HfTi2V2N5 (Immm)

The starting structure is that of TiN (Fm-3m), with 1/5 of the Ti replaced by Hf and 2/5 of the Ti replaced by V in one ordered arrangement.

Method
The geometry is from PBEsol (Quantum ESPRESSO, 80 Ry cutoff) under symmetry constraints. Values from the machine-learned potential PET-MAD-S 1.6 follow a separate relaxation.

Computing times, on virtual CPUs of a shared server
Method | k-points | One run
PBEsol (Quantum ESPRESSO) | 10×10×10 | 3.6 min on 16 CPUs
PET-MAD-S 1.6 | n/a | under 1 s on 1 CPU
One run is the wall time to compute the 10-atom cell from scratch, at fixed geometry with those k-points, plus any analysis of its bands, orbitals and charges, which differs between methods.

The density of states is a broadened average over interpolated bands, and can be 20% or more from the value at the Fermi level itself.

Structure
data_HfTi2V2N5
_symmetry_space_group_name_H-M 'Immm'
_symmetry_Int_Tables_number 71
_cell_length_a 2.985
_cell_length_b 4.232
_cell_length_c 14.967
_cell_angle_alpha 90
_cell_angle_beta 90
_cell_angle_gamma 90
loop_
_atom_site_label
_atom_site_fract_x
_atom_site_fract_y
_atom_site_fract_z
N1 0 0.5 0.1998
N2 0.5 0 0.1051
N3 0 0.5 0
Ti1 0 0 0.2018
V1 0 0 0.3936
Hf1 0 0 0

Properties
Property | Method and value
Formation energy (eV/atom) | PBEsol gives −1.628, PET-MAD-S 1.6 gives −1.646
Volume per atom (Å³) | PBEsol gives 9.45, PET-MAD-S 1.6 gives 9.65
Density of states at E_F (states/eV per atom) | PBEsol gives 0.63

It has no band gap in PBEsol, and the states at the Fermi level are mainly V d.

Stability
At 0 K, PET-MAD-S 1.6 finds it unstable against strain.